Relaxed structures: SrRh6As4

In SrRh6As4, one As atom in 12 (9-fold site) was replaced by Si, Sn or Sb. All runs used one cell of 33 atoms, in which the atoms and the lattice relaxed.

SrRh6As4 (P-6m2), relaxed in HSE03:
{"group": "P-6m2", "cell": {"a": 7.207, "c": 3.811}, "sites": [["As", "1c", "1/3", "2/3", 0], ["As", "3k", 0.3832, 0.1916, 0.5], ["Rh", "3j", 0.5343, 0.0685, 0], ["Rh", "3k", 0.2019, 0.4039, 0.5], ["Sr", "1a", 0, 0, 0]]}

Si substituting for As (9-fold site) in SrRh6As4 (P-6m2), 1 in 12, relaxed in r2SCAN:
{"group": "R32", "cell": {"a": 12.523, "c": 11.461}, "sites": [["As", "6c", 0, 0, 0.3316], ["As", "9e", 0, 0.4759, 0.5], ["As", "18f", 0.0003, 0.4759, 0.8327], ["Rh", "9d", 0, 0.2003, 0], ["Rh", "9e", 0, 0.869, 0.5], ["Rh", "18f", 0, 0.8704, 0.163], ["Rh", "18f", 0.0001, 0.201, 0.3323], ["Si", "3a", 0, 0, 0], ["Sr", "9d", 0, 0.666, 0]]}

Si substituting for As (9-fold site) in SrRh6As4 (P-6m2), 1 in 12, relaxed in PBEsol:
{"group": "R32", "cell": {"a": 12.431, "c": 11.41}, "sites": [["As", "6c", 0, 0, 0.3318], ["As", "9e", 0, 0.4754, 0.5], ["As", "18f", 0.0003, 0.4754, 0.8328], ["Rh", "9d", 0, 0.2006, 0], ["Rh", "9e", 0, 0.869, 0.5], ["Rh", "18f", 0, 0.8703, 0.8367], ["Rh", "18f", 0.0002, 0.201, 0.3325], ["Si", "3a", 0, 0, 0], ["Sr", "9d", 0, 0.6661, 0]]}

Si substituting for As (9-fold site) in SrRh6As4 (P-6m2), 1 in 12, relaxed in HSE06:
{"group": "R32", "cell": {"a": 12.455, "c": 11.37}, "sites": [["As", "6c", 0, 0, 0.1685], ["As", "9d", 0, 0.475, 0], ["As", "18f", 0.0001, 0.4748, 0.3326], ["Rh", "9d", 0, 0.8688, 0], ["Rh", "9e", 0, 0.2003, 0.5], ["Rh", "18f", 0.0001, 0.2005, 0.8321], ["Rh", "18f", 0.0001, 0.8701, 0.6633], ["Si", "3b", 0, 0, 0.5], ["Sr", "9e", 0, 0.6659, 0.5]]}

Sn substituting for As (9-fold site) in SrRh6As4 (P-6m2), 1 in 12, relaxed in r2SCAN:
{"group": "R32", "cell": {"a": 12.61, "c": 11.557}, "sites": [["As", "6c", 0, 0, 0.3345], ["As", "9e", 0, 0.4749, 0.5], ["As", "18f", 0.0002, 0.4764, 0.1653], ["Rh", "9d", 0, 0.2091, 0], ["Rh", "9e", 0, 0.8694, 0.5], ["Rh", "18f", 0.0005, 0.866, 0.8254], ["Rh", "18f", 0.0022, 0.2024, 0.3359], ["Sn", "3a", 0, 0, 0], ["Sr", "9d", 0, 0.6702, 0]]}

Sn substituting for As (9-fold site) in SrRh6As4 (P-6m2), 1 in 12, relaxed in PBEsol:
{"group": "R32", "cell": {"a": 12.514, "c": 11.507}, "sites": [["As", "6c", 0, 0, 0.3347], ["As", "9e", 0, 0.4743, 0.5], ["As", "18f", 0.0001, 0.4758, 0.1655], ["Rh", "9d", 0, 0.2091, 0], ["Rh", "9e", 0, 0.8694, 0.5], ["Rh", "18f", 0.0005, 0.8661, 0.8252], ["Rh", "18f", 0.0021, 0.2024, 0.3358], ["Sn", "3a", 0, 0, 0], ["Sr", "9d", 0, 0.6701, 0]]}

Sn substituting for As (9-fold site) in SrRh6As4 (P-6m2), 1 in 12, relaxed in HSE06:
{"group": "R32", "cell": {"a": 12.557, "c": 11.437}, "sites": [["As", "6c", 0, 0, 0.3341], ["As", "9e", 0, 0.4741, 0.5], ["As", "18f", 0.0002, 0.4753, 0.1654], ["Rh", "9d", 0, 0.2088, 0], ["Rh", "9e", 0, 0.8695, 0.5], ["Rh", "18f", 0.0003, 0.8654, 0.8251], ["Rh", "18f", 0.002, 0.2021, 0.3363], ["Sn", "3a", 0, 0, 0], ["Sr", "9d", 0, 0.67, 0]]}

Sb substituting for As (9-fold site) in SrRh6As4 (P-6m2), 1 in 12, relaxed in r2SCAN:
{"group": "R32", "cell": {"a": 12.612, "c": 11.555}, "sites": [["As", "6c", 0, 0, 0.1651], ["As", "9d", 0, 0.4753, 0], ["As", "18f", 0.0007, 0.4767, 0.6653], ["Rh", "9d", 0, 0.8693, 0], ["Rh", "9e", 0, 0.2071, 0.5], ["Rh", "18f", 0.0002, 0.8662, 0.3266], ["Rh", "18f", 0.0014, 0.2021, 0.8355], ["Sb", "3b", 0, 0, 0.5], ["Sr", "9e", 0, 0.6695, 0.5]]}

Sb substituting for As (9-fold site) in SrRh6As4 (P-6m2), 1 in 12, relaxed in PBEsol:
{"group": "R32", "cell": {"a": 12.518, "c": 11.502}, "sites": [["As", "6c", 0, 0, 0.165], ["As", "9d", 0, 0.4747, 0], ["As", "18f", 0.0006, 0.4761, 0.6654], ["Rh", "9d", 0, 0.8693, 0], ["Rh", "9e", 0, 0.2071, 0.5], ["Rh", "18f", 0.0002, 0.8663, 0.3264], ["Rh", "18f", 0.0013, 0.2021, 0.8354], ["Sb", "3b", 0, 0, 0.5], ["Sr", "9e", 0, 0.6695, 0.5]]}

Sb substituting for As (9-fold site) in SrRh6As4 (P-6m2), 1 in 12, relaxed in HSE03:
{"group": "R32", "cell": {"a": 12.557, "c": 11.471}, "sites": [["As", "6c", 0, 0, 0.1654], ["As", "9d", 0, 0.4744, 0], ["As", "18f", 0.0007, 0.4756, 0.6654], ["Rh", "9d", 0, 0.8692, 0], ["Rh", "9e", 0, 0.2067, 0.5], ["Rh", "18f", 0.0001, 0.8659, 0.3267], ["Rh", "18f", 0.0013, 0.2017, 0.8357], ["Sb", "3b", 0, 0, 0.5], ["Sr", "9e", 0, 0.6694, 0.5]]}

Sb substituting for As (9-fold site) in SrRh6As4 (P-6m2), 1 in 12, relaxed in HSE06:
{"group": "R32", "cell": {"a": 12.545, "c": 11.456}, "sites": [["As", "6c", 0, 0, 0.3345], ["As", "9e", 0, 0.4744, 0.5], ["As", "18f", 0.0007, 0.4756, 0.1654], ["Rh", "9d", 0, 0.2067, 0], ["Rh", "9e", 0, 0.8693, 0.5], ["Rh", "18f", 0.0001, 0.8659, 0.8267], ["Rh", "18f", 0.0014, 0.2017, 0.3358], ["Sb", "3a", 0, 0, 0], ["Sr", "9d", 0, 0.6693, 0]]}
